Relaxed structures: RuNiAl

Films of RuNiAl with (001) faces were cut to different thicknesses. Each has the bulk's composition, and bare surfaces. Indices refer to the conventional cell of the ordered crystal (Cmcm). On the tetragonal axes of the simpler crystal in which Al and Ni aren't told apart, (001) is of the type {110}. The in-plane lattice was held at the bulk's, and all atoms relaxed.

The (001) surface of RuNiAl (Cmcm), 3.8 Å film, spin-polarized, relaxed in PBEsol (VASP):
6
Lattice="3.5911 0 0 -1.7956 5.545 0 0 0 14.8836" pbc="T T F"
Al 0 4.664 6.406
Ru 1.796 2.733 6.592
Ni 0 0.902 6.663
Ni 1.796 4.643 8.221
Ru 0 2.812 8.291
Al 1.796 0.881 8.477

The (001) surface of RuNiAl (Cmcm), 5.7 Å film, relaxed in PBEsol (VASP):
9
Lattice="3.5911 0 0 -1.7956 5.545 0 0 0 16.7672" pbc="T T F"
Al 0 4.649 6.418
Ru 1.796 2.799 6.552
Ni 0 0.867 6.739
Al 1.796 0.922 8.384
Ru 0 2.808 8.384
Ni 1.796 4.587 8.384
Ni 0 0.867 10.028
Ru 1.796 2.799 10.215
Al 0 4.649 10.349

The (001) surface of RuNiAl (Cmcm), 7.5 Å film, relaxed in PBEsol (VASP):
12
Lattice="3.5911 0 0 -1.7956 5.545 0 0 0 18.6509" pbc="T T F"
Al 0 4.675 6.427
Ru 1.796 2.851 6.549
Ni 0 0.861 6.721
Ru 0 2.781 8.334
Al 1.796 0.944 8.396
Ni 1.796 4.615 8.447
Ni 0 0.93 10.204
Ru 1.796 2.764 10.317
Al 0 4.601 10.255
Ni 1.796 4.684 11.93
Ru 0 2.694 12.102
Al 1.796 0.87 12.223

The (001) surface of RuNiAl (Cmcm), 9.4 Å film, relaxed in PBEsol (VASP):
15
Lattice="3.5911 0 0 -1.7956 5.545 0 0 0 20.5345" pbc="T T F"
Al 0 4.672 6.406
Ru 1.796 2.843 6.556
Ni 0 0.853 6.714
Ru 0 2.76 8.311
Al 1.796 0.919 8.402
Ni 1.796 4.614 8.453
Ni 0 0.913 10.267
Ru 1.796 2.766 10.267
Al 0 4.579 10.267
Al 1.796 0.919 12.132
Ni 1.796 4.614 12.081
Ru 0 2.76 12.224
Ni 0 0.853 13.821
Ru 1.796 2.843 13.978
Al 0 4.672 14.128
